Crystal record: BaPt2Ga2 (P4/nmm)

The starting structure is a calculated one from the Alexandria database (agm002212970).

We optimised the atoms and lattice with plane-wave r2SCAN in our DFT code, keeping the symmetry. For comparison we relaxed it with PBEsol (our DFT code), r2SCAN+D3(BJ)+SOC (our DFT code) and the machine-learned potential MACE-MPA-0.

Computing times, on virtual CPUs of a shared AMD EPYC server
Method | k-points | One run
r2SCAN (our DFT code) | 7×7×3 | 66 s on 1 CPU
r2SCAN (VASP) | 7×7×3 | not given
PBEsol (our DFT code) | 7×7×3 | 30 s on 1 CPU
TASK (VASP) | 7×7×3 | not given
r2SCAN+D3(BJ)+SOC (our DFT code) | 7×7×3 | 60 s on 2 CPUs
HISS (our DFT code) | 7×7×3 | 60 s on 6 CPUs
HSE06 (our DFT code) | 7×7×3 | 54 s on 6 CPUs
MACE-MPA-0 | n/a | under 1 s on 1 CPU
One run is the wall time to compute the 10-atom cell from scratch, at fixed geometry with those k-points, plus any analysis of its bands, orbitals and charges, which differs between methods.

The density of states is a broadened average over interpolated bands, and can be 20% or more from the value at the Fermi level itself.

Property | r2SCAN | PBEsol | r2SCAN+D3(BJ)+SOC | MACE-MPA-0
Formation energy (eV/atom) | −0.874 | −0.792 | −0.830 | −0.807
Volume per atom (Å³) | 21.03 | 20.45 | 20.56 | 21.61
Bulk modulus (GPa) | n/a | n/a | n/a | 77
Density of states at E_F (states/eV per atom) | 0.52 | 0.57 | 0.56 | n/a
Highest phonon at Γ (cm⁻¹) | n/a | 196 | n/a | 172

It has no band gap in r2SCAN, and the states at the Fermi level are mainly Ga p and Pt d. It has none in HISS or HSE06 either.

At 0 K, MACE-MPA-0 finds no imaginary vibration in a supercell of 40 atoms.

The crystal is tetragonal (P4/nmm). Its primitive cell in extended XYZ format, in Å:
10
Lattice="4.4939 0 0 0 4.4939 0 0 0 10.4137" pbc="T T T"
Ga 0 0 5.207
Ga 2.247 2.247 5.207
Ga 2.247 0 9.181
Ga 0 2.247 1.232
Ba 2.247 0 2.564
Ba 0 2.247 7.85
Pt 0 0 0
Pt 2.247 2.247 0
Pt 2.247 0 6.507
Pt 0 2.247 3.906